Crystal record: Ir2PtNi (Cmcm)

Ir2PtNi was modelled from Ir2CoNi (I-4m2) by replacing Co by Pt, then relaxing it anew from a structure of space group Cmcm.

Method
Structure relaxed by r2SCAN in our DFT code. Also run on that structure: the hybrid HSE06 (our DFT code). Relaxed separately: PBEsol (our DFT code) and the machine-learned potential MACE-MPA-0.

Computing times, on virtual CPUs of a shared AMD EPYC server
Method | k-points | One run
r2SCAN (our DFT code) | 7×7×10 | 84 s on 1 CPU
r2SCAN (VASP) | 7×7×10 | not given
PBEsol (our DFT code) | 7×7×10 | 54 s on 1 CPU
MS-PBEl (VASP) | 7×7×10 | not given
r2SCAN (our DFT code, second run) | 7×7×10 | 84 s on 2 CPUs
HSE06 (our DFT code) | 6×6×8 | 76 s on 6 CPUs
MACE-MPA-0 | n/a | under 1 s on 1 CPU
PBEsol+DMFT (w2dynamics) | 10×6×6 | not given
One run is the wall time to compute the 8-atom cell from scratch, at fixed geometry with those k-points, plus any analysis of its bands, orbitals and charges, which differs between methods. DMFT's k-points and times are for primitive cells, which can have fewer atoms, and one run covers its bands and all the iterations of its loop.

The properties listed below are for a state with no moment on Ni. HSE06 tends to make a metal's bands too wide and its moments too large, so a GGA is often nearer to measurement. The density of states is a broadened average over interpolated bands, and can be 20% or more from the value at the Fermi level itself. A review of the runs doubts the density of states from r2SCAN (our DFT code), PBEsol (our DFT code), MS-PBEl (VASP) and r2SCAN (our DFT code, second run), as the average over energy may be far from the value at the Fermi level itself, and can even change the other way.

Properties
Property | r2SCAN | HSE06 | PBEsol | MACE-MPA-0
Formation energy (eV/atom) | 0.106 | n/a | 0.095 | 0.085
Volume per atom (Å³) | 13.67 | n/a | 13.50 | 14.02
Bulk modulus (GPa) | n/a | n/a | 320 | 304
Density of states at E_F (states/eV per atom) | 1.26 | 0.80 | 1.37 | n/a
Shear modulus (GPa) | n/a | n/a | 142 | 123
Debye temperature from elasticity (K) | n/a | n/a | 376 | 352
Highest phonon at Γ (cm⁻¹) | n/a | n/a | 219 | 196

It has no band gap in r2SCAN, and the states at the Fermi level are mainly Ir d and Ni d. It has none in HSE06 either. Dynamical mean-field theory (PBEsol+DMFT in w2dynamics; U = 8.5 eV and J = 0.93 eV on Ni d) describes the paramagnet at 600 K. Such results depend on U and J. The paramagnet is a Fermi liquid. It has a mass enhancement of 1.2 and no large unscreened d moment.

Stability
At 0 K, PBEsol finds no imaginary vibration at the zone centre. In r2SCAN another structure, of space group Pmm2, lies 95 meV/atom lower.

Structure
The crystal is orthorhombic (Cmcm). Its primitive cell in extended XYZ format, in Å:
8
Lattice="3.7575 -3.8397 0 3.7575 3.8397 0 0 0 3.7893" pbc="T T T"
Pt 3.757 -2.829 2.842
Pt 3.757 2.829 0.947
Ni 3.757 0.92 2.842
Ni 3.757 -0.92 0.947
Ir 1.92 -0.94 2.842
Ir 5.595 0.94 0.947
Ir 1.92 0.94 0.947
Ir 5.595 -0.94 2.842